Relaxed structures: HfZr3O8

A uniaxial stress strained HfZr3O8 along [001]. Positive strain is tensile. Indices refer to the conventional cell of the ordered crystal (Amm2). On the tetragonal axes of the simpler crystal in which Zr and Hf aren't told apart, [001] is of the type <001>. The atoms and the rest of the lattice relaxed, so that the only stress is the imposed one.

HfZr3O8 (Amm2), -1.5% uniaxial strain along [001], relaxed in PBE (VASP):
{"group": "Amm2", "cell": {"a": 3.62, "b": 7.237, "c": 10.379}, "sites": [["Hf", "2b", 0.5, 0, 0.9993], ["O", "2a", 0, 0, 0.1502], ["O", "2a", 0, 0, 0.4004], ["O", "2a", 0, 0, 0.6507], ["O", "2a", 0, 0, 0.9024], ["O", "4e", 0.5, 0.2474, 0.8496], ["O", "4e", 0.5, 0.2485, 0.0986], ["Zr", "2b", 0.5, 0, 0.5006], ["Zr", "4d", 0, 0.2497, 0.25]]}

HfZr3O8 (Amm2), -3% uniaxial strain along [001], relaxed in PBE (VASP):
{"group": "Amm2", "cell": {"a": 3.626, "b": 7.249, "c": 10.221}, "sites": [["Hf", "2b", 0.5, 0, 0.9993], ["O", "2a", 0, 0, 0.148], ["O", "2a", 0, 0, 0.3983], ["O", "2a", 0, 0, 0.6486], ["O", "2a", 0, 0, 0.9002], ["O", "4e", 0.5, 0.2475, 0.8517], ["O", "4e", 0.5, 0.2485, 0.1008], ["Zr", "2b", 0.5, 0, 0.5006], ["Zr", "4d", 0, 0.2497, 0.25]]}

HfZr3O8 (Amm2), -4.5% uniaxial strain along [001], relaxed in PBE (VASP):
{"group": "Amm2", "cell": {"a": 3.633, "b": 7.263, "c": 10.063}, "sites": [["Hf", "2b", 0.5, 0, 0.9993], ["O", "2a", 0, 0, 0.1455], ["O", "2a", 0, 0, 0.396], ["O", "2a", 0, 0, 0.6462], ["O", "2a", 0, 0, 0.8977], ["O", "4e", 0.5, 0.2476, 0.8541], ["O", "4e", 0.5, 0.2486, 0.1032], ["Zr", "2b", 0.5, 0, 0.5006], ["Zr", "4d", 0, 0.2497, 0.25]]}

HfZr3O8 (Amm2), -4.5% uniaxial strain along [001], other dimensions held, relaxed in PBE (VASP):
{"group": "Amm2", "cell": {"a": 3.615, "b": 7.226, "c": 10.063}, "sites": [["Hf", "2b", 0.5, 0, 0.9994], ["O", "2a", 0, 0, 0.1447], ["O", "2a", 0, 0, 0.3952], ["O", "2a", 0, 0, 0.6455], ["O", "2a", 0, 0, 0.8969], ["O", "4e", 0.5, 0.2477, 0.8549], ["O", "4e", 0.5, 0.2486, 0.104], ["Zr", "2b", 0.5, 0, 0.5006], ["Zr", "4d", 0, 0.2497, 0.25]]}
